Crystal record: TiTaSe2Te2 (P-6m2)

This crystal was modelled from CrTaSe2Te2 (P-6m2; itself made from MoSe2 by substitution) by replacing Cr by Mn, then replacing Mn by Ti.

The geometry is from rVV10 (420 eV cutoff) under symmetry constraints. Values from r2SCAN+rVV10 follow a separate relaxation.

Computing times, on virtual CPUs of a shared Intel Xeon (Granite Rapids) server
Method | k-points | One run
rVV10 | 12×12×3 | 1.8 min on 1 CPU
r2SCAN+rVV10 | 12×12×3 | 51 s on 1 CPU
One run is the wall time to compute the 6-atom cell from scratch, at fixed geometry with those k-points, plus any analysis of its bands, orbitals and charges, which differs between methods.

The density of states is a broadened average over interpolated bands, and can be 20% or more from the value at the Fermi level itself. The geometry comes from the rVV10 functional, which tends to make lattice constants too large, by up to about 3%.

The crystal is hexagonal (P-6m2). Its primitive cell in JSON:
{"lattice_angstrom": [[3.6063, 0.0, 0.0], [-1.8031, 3.1231, 0.0], [0.0, 0.0, 13.6111]], "species": ["Ti", "Se", "Se", "Te", "Te", "Ta"], "fractional": [[0.3333, 0.6667, 0.0], [0.3333, 0.6667, 0.6217], [0.3333, 0.6667, 0.3783], [0.6667, 0.3333, 0.1364], [0.6667, 0.3333, 0.8636], [0.6667, 0.3333, 0.5]]}

Formation energy (eV/atom): rVV10 gives −0.599, r2SCAN+rVV10 gives −0.784
Volume per atom (Å³): rVV10 gives 25.55, r2SCAN+rVV10 gives 24.95
Density of states at E_F (states/eV per atom): rVV10 gives 0.75, r2SCAN+rVV10 gives 0.57

It has no band gap in rVV10, and the states at the Fermi level are mainly Ta d and Ti d.